Relaxed structures: Ga2AsSb

In Ga2AsSb, every Ga atom was replaced by Al or In. Each began in the structure of Ga2AsSb, and the atoms and the lattice relaxed within its symmetry.

Ga2AsSb (P3m1), relaxed in PBEsol (VASP):
{"group": "P3m1", "cell": {"a": 4.154, "c": 6.851}, "sites": [["As", "1a", 0, 0, 0.8745], ["Ga", "1a", 0, 0, 0.5154], ["Ga", "1c", "2/3", "1/3", 0.9855], ["Sb", "1c", "2/3", "1/3", 0.3726]]}

Al2AsSb (P3m1), held on the lattice of Ga2AsSb, relaxed in PBEsol (VASP):
{"group": "P3m1", "cell": {"a": 4.154, "c": 6.851}, "sites": [["Al", "1a", 0, 0, 0.5174], ["Al", "1c", "2/3", "1/3", 0.9834], ["As", "1a", 0, 0, 0.8765], ["Sb", "1c", "2/3", "1/3", 0.3706]]}
